Relaxed structures: Ga3PSb2

The amount of Hg in Ga3PSb2 was varied, by putting it in place of one Ga atom (site 6 of 6) in cells of 36 and 12 atoms. In each cell the atoms and the lattice relaxed.

Hg substituting for Ga (site 6 of 6) in Ga3PSb2 (P3m1), 5.56% Hg, relaxed in PBE (VASP):
{"group": "P31m", "cell": {"a": 7.296, "c": 21.061}, "sites": [["Ga", "1a", 0, 0, 0.3473], ["Ga", "1a", 0, 0, 0.9902], ["Ga", "2b", "1/3", "2/3", 0.3416], ["Ga", "2b", "1/3", "2/3", 0.665], ["Ga", "2b", "1/3", "2/3", 0.9941], ["Ga", "3c", 0, 0.3305, 0.1684], ["Ga", "3c", 0, 0.3321, 0.814], ["Ga", "3c", 0, 0.3407, 0.5203], ["Hg", "1a", 0, 0, 0.6638], ["P", "1a", 0, 0, 0.7871], ["P", "2b", "1/3", "2/3", 0.7812], ["P", "3c", 0, 0.3544, 0.6322], ["Sb", "1a", 0, 0, 0.1183], ["Sb", "1a", 0, 0, 0.4744], ["Sb", "2b", "1/3", "2/3", 0.1216], ["Sb", "2b", "1/3", "2/3", 0.468], ["Sb", "3c", 0, 0.3296, 0.2956], ["Sb", "3c", 0, 0.3368, 0.9446]]}

Hg substituting for Ga (site 6 of 6) in Ga3PSb2 (P3m1), 5.56% Hg, relaxed in LDA (CP2K):
{"group": "P31m", "cell": {"a": 7.121, "c": 20.551}, "sites": [["Ga", "1a", 0, 0, 0.3468], ["Ga", "1a", 0, 0, 0.9905], ["Ga", "2b", "1/3", "2/3", 0.3411], ["Ga", "2b", "1/3", "2/3", 0.6649], ["Ga", "2b", "1/3", "2/3", 0.9944], ["Ga", "3c", 0, 0.3303, 0.1684], ["Ga", "3c", 0, 0.3323, 0.8153], ["Ga", "3c", 0, 0.3401, 0.5194], ["Hg", "1a", 0, 0, 0.6636], ["P", "1a", 0, 0, 0.7872], ["P", "2b", "1/3", "2/3", 0.7816], ["P", "3c", 0, 0.3522, 0.6321], ["Sb", "1a", 0, 0, 0.1181], ["Sb", "1a", 0, 0, 0.4738], ["Sb", "2b", "1/3", "2/3", 0.1216], ["Sb", "2b", "1/3", "2/3", 0.4675], ["Sb", "3c", 0, 0.3296, 0.2954], ["Sb", "3c", 0, 0.3369, 0.9451]]}

Hg substituting for Ga (site 6 of 6) in Ga3PSb2 (P3m1), 16.7% Hg, relaxed in PBE (VASP):
12
Lattice="4.2519 0 0 -2.126 3.6823 0 0 0 21.1925" pbc="T T T"
Sb 2.126 1.227 2.576
Ga 0 0 3.548
Sb 0 0 6.237
Ga 2.126 1.227 7.228
Sb 2.126 1.227 9.9
Ga 0 0 10.96
P 0 0 13.292
Hg 2.126 1.227 14.086
P 2.126 1.227 16.72
Ga 0 0 17.335
Sb 0 0 20.095
Ga 2.126 1.227 21.069

Hg substituting for Ga (site 6 of 6) in Ga3PSb2 (P3m1), 16.7% Hg, relaxed in r2SCAN (GPAW):
12
Lattice="4.1984 0 0 -2.0992 3.6359 0 0 0 20.9378" pbc="T T T"
Sb 2.099 1.212 2.551
Ga 0 0 3.506
Sb 0 0 6.154
Ga 2.099 1.212 7.124
Sb 2.099 1.212 9.76
Ga 0 0 10.788
P 0 0 13.112
Hg 2.099 1.212 13.923
P 2.099 1.212 16.535
Ga 0 0 17.168
Sb 0 0 19.878
Ga 2.099 1.212 20.828

Hg substituting for Ga (site 6 of 6) in Ga3PSb2 (P3m1), 16.7% Hg, relaxed in LDA (CP2K):
12
Lattice="4.1441 0 0 -2.0721 3.5889 0 0 0 20.6792" pbc="T T T"
Sb 2.072 1.196 2.511
Ga 0 0 3.464
Sb 0 0 6.084
Ga 2.072 1.196 7.053
Sb 2.072 1.196 9.661
Ga 0 0 10.686
P 0 0 12.982
Hg 2.072 1.196 13.744
P 2.072 1.196 16.303
Ga 0 0 16.925
Sb 0 0 19.606
Ga 2.072 1.196 20.561
